Tetragonal MgNi2P2 from first principles

The starting structure is a calculated one from the Alexandria database (agm002287115).

Structure relaxed by r2SCAN in our DFT code. Also run on that structure: the hybrid HSE06 (our DFT code). Relaxed separately: PBEsol (our DFT code) and the machine-learned potential MACE-MPA-0.

Computing times, on virtual CPUs of a shared AMD EPYC server
Method | k-points | One run
r2SCAN (our DFT code) | 10×10×10 | 38 s on 1 CPU
r2SCAN (VASP) | 10×10×10 | not given
PBEsol (our DFT code) | 10×10×10 | 23 s on 1 CPU
OFR2 (VASP) | 10×10×10 | not given
r2SCAN (our DFT code, second run) | 10×10×10 | 22 s on 1 CPU
HSE06 (our DFT code) | 10×10×10 | 32 s on 6 CPUs
MACE-MPA-0 | n/a | under 1 s on 1 CPU
PBEsol+DMFT (w2dynamics) | 10×10×10 | not given
One run is the wall time to compute the 5-atom cell from scratch, at fixed geometry with those k-points, plus any analysis of its bands, orbitals and charges, which differs between methods. DMFT's k-points and times are for primitive cells, which can have fewer atoms, and one run covers its bands and all the iterations of its loop.

The properties listed below are for a state with no moment on Ni. The formation energy's elemental references include orthorhombic P. HSE06 tends to make a metal's bands too wide and its moments too large, so a GGA is often nearer to measurement. The density of states is a broadened average over interpolated bands, and can be 20% or more from the value at the Fermi level itself.

Tetragonal, I4/mmm (No. 139), with a = 3.816 Å, c = 9.000 Å
Mg 2a (0, 0, 0)
P 4e (0, 0, 0.379)
Ni 4d (0, 1/2, 1/4)

At 0 K, PBEsol finds no imaginary vibration at the zone centre.

Property | Method and value
Formation energy (eV/atom) | r2SCAN gives −0.596, PBEsol gives −0.633, MACE-MPA-0 gives −0.535
Volume per atom (Å³) | r2SCAN gives 13.10, PBEsol gives 13.03, MACE-MPA-0 gives 13.36
Bulk modulus (GPa) | PBEsol gives 147, MACE-MPA-0 gives 128
Density of states at E_F (states/eV per atom) | r2SCAN gives 0.41, HSE06 gives 0.31, PBEsol gives 0.41
Shear modulus (GPa) | PBEsol gives 44, MACE-MPA-0 gives 30
Debye temperature from elasticity (K) | PBEsol gives 416, MACE-MPA-0 gives 347
Highest phonon at Γ (cm⁻¹) | PBEsol gives 490, MACE-MPA-0 gives 491

It has no band gap in r2SCAN. It has none in HSE06 either. Dynamical mean-field theory (PBEsol+DMFT in w2dynamics; U = 8.5 eV and J = 0.93 eV on Ni d; a static U of 2 eV on P p) describes the paramagnet at 600 K. Such results depend on U and J, and some true Mott insulators stay metals. The paramagnet is a Fermi liquid. It has a mass enhancement of 1.2 and no large unscreened d moment.